Relaxed structures: GeSi4C5

In GeSi4C5, one Si atom in 16 (site 2 of 4) was replaced by B, Sb or Bi. All runs used one cell of 40 atoms, in which the atoms and the lattice relaxed.

B substituting for Si (site 2 of 4) in GeSi4C5 (R3m), 1 in 16, relaxed in PBE:
{"group": "R3m", "cell": {"a": 6.213, "c": 38.255}, "sites": [["B", "3a", 0, 0, 0.0514], ["C", "3a", 0, 0, 0.0964], ["C", "3a", 0, 0, 0.3673], ["C", "3a", 0, 0, 0.4989], ["C", "3a", 0, 0, 0.6367], ["C", "3a", 0, 0, 0.8973], ["C", "9b", 0.0006, 0.5003, 0.6354], ["C", "9b", 0.0007, 0.5004, 0.1], ["C", "9b", 0.167, 0.3339, 0.2312], ["C", "9b", 0.1675, 0.335, 0.8317], ["C", "9b", 0.1758, 0.3516, 0.702], ["Ge", "3a", 0, 0, 0.5844], ["Ge", "9b", 0.0007, 0.5003, 0.5836], ["Si", "3a", 0, 0, 0.3182], ["Si", "3a", 0, 0, 0.4494], ["Si", "3a", 0, 0, 0.8477], ["Si", "9b", 0.0001, 0.5, 0.8484], ["Si", "9b", 0.1669, 0.3338, 0.3838], ["Si", "9b", 0.1684, 0.3368, 0.6529], ["Si", "9b", 0.169, 0.338, 0.7817]]}

Sb substituting for Si (site 2 of 4) in GeSi4C5 (R3m), 1 in 16, relaxed in PBE:
{"group": "R3m", "cell": {"a": 6.305, "c": 38.64}, "sites": [["C", "3a", 0, 0, 0.1046], ["C", "3a", 0, 0, 0.3675], ["C", "3a", 0, 0, 0.4992], ["C", "3a", 0, 0, 0.6338], ["C", "3a", 0, 0, 0.8985], ["C", "9b", 0.0007, 0.5003, 0.8979], ["C", "9b", 0.002, 0.501, 0.4999], ["C", "9b", 0.0262, 0.5131, 0.3657], ["C", "9b", 0.1668, 0.3337, 0.4335], ["C", "9b", 0.1669, 0.3339, 0.9687], ["Ge", "3a", 0, 0, 0.5822], ["Ge", "9b", 0.167, 0.334, 0.9164], ["Sb", "3a", 0, 0, 0.0502], ["Si", "3a", 0, 0, 0.3178], ["Si", "3a", 0, 0, 0.4499], ["Si", "3a", 0, 0, 0.8496], ["Si", "9b", 0, 0.5, 0.8489], ["Si", "9b", 0.0008, 0.5004, 0.0505], ["Si", "9b", 0.0039, 0.502, 0.3163], ["Si", "9b", 0.0062, 0.5031, 0.4511]]}

Bi substituting for Si (site 2 of 4) in GeSi4C5 (R3m), 1 in 16, relaxed in PBE:
{"group": "R3m", "cell": {"a": 6.326, "c": 38.769}, "sites": [["Bi", "3a", 0, 0, 0.0504], ["C", "3a", 0, 0, 0.1071], ["C", "3a", 0, 0, 0.3675], ["C", "3a", 0, 0, 0.4991], ["C", "3a", 0, 0, 0.6328], ["C", "3a", 0, 0, 0.8988], ["C", "9b", 0.0011, 0.5006, 0.8978], ["C", "9b", 0.0036, 0.5018, 0.5002], ["C", "9b", 0.0394, 0.5197, 0.3648], ["C", "9b", 0.167, 0.334, 0.9687], ["C", "9b", 0.1671, 0.3342, 0.4335], ["Ge", "3a", 0, 0, 0.5817], ["Ge", "9b", 0.1671, 0.3341, 0.9164], ["Si", "3a", 0, 0, 0.318], ["Si", "3a", 0, 0, 0.4498], ["Si", "3a", 0, 0, 0.8501], ["Si", "9b", 0.0001, 0.5001, 0.8489], ["Si", "9b", 0.0065, 0.5032, 0.3159], ["Si", "9b", 0.007, 0.5035, 0.4516], ["Si", "9b", 0.1672, 0.3343, 0.3837]]}
